Relaxed structures: ZrSi

Films of ZrSi with (110) faces were cut to different thicknesses. Each has the bulk's composition, and bare surfaces. The in-plane lattice was held at the bulk's, and all atoms relaxed.

The (110) surface of ZrSi (Cmcm), 3.5 Å film, relaxed in PBEsol (Quantum ESPRESSO):
4
Lattice="3.7428 0 0 0 5.2794 0 0 0 15.4738" pbc="T T F"
Zr 2.807 0.746 6.732
Si 2.807 3.33 7.264
Si 0.936 4.597 8.21
Zr 0.936 1.902 8.742

The (110) surface of ZrSi (Cmcm), 7.0 Å film, relaxed in PBEsol (Quantum ESPRESSO):
8
Lattice="3.7428 0 0 0 5.2794 0 0 0 18.9612" pbc="T T F"
Zr 2.807 0.724 6.727
Si 2.807 3.322 7.248
Si 0.936 4.666 8.021
Zr 0.936 1.954 8.978
Zr 2.807 4.658 9.983
Si 2.807 1.946 10.941
Si 0.936 3.289 11.713
Zr 0.936 0.608 12.234

The (110) surface of ZrSi (Cmcm), 10.5 Å film, relaxed in PBEsol (Quantum ESPRESSO):
12
Lattice="3.7428 0 0 0 5.2794 0 0 0 22.4486" pbc="T T F"
Zr 2.807 0.721 6.741
Si 2.807 3.309 7.285
Si 0.936 4.666 8.009
Zr 0.936 1.963 8.983
Zr 2.807 4.639 9.967
Si 2.807 1.92 10.942
Si 0.936 3.376 11.507
Zr 0.936 0.656 12.482
Zr 2.807 3.333 13.466
Si 2.807 0.629 14.44
Si 0.936 1.986 15.164
Zr 0.936 4.575 15.707

The (110) surface of ZrSi (Cmcm), 13.9 Å film, relaxed in PBEsol (Quantum ESPRESSO):
16
Lattice="3.7428 0 0 0 5.2794 0 0 0 25.936" pbc="T T F"
Zr 2.807 0.718 6.734
Si 2.807 3.307 7.286
Si 0.936 4.659 8.007
Zr 0.936 1.957 8.976
Zr 2.807 4.648 9.978
Si 2.807 1.924 10.946
Si 0.936 3.373 11.499
Zr 0.936 0.65 12.475
Zr 2.807 3.33 13.461
Si 2.807 0.607 14.437
Si 0.936 2.056 14.99
Zr 0.936 4.612 15.958
Zr 2.807 2.023 16.96
Si 2.807 4.601 17.929
Si 0.936 0.673 18.65
Zr 0.936 3.262 19.202
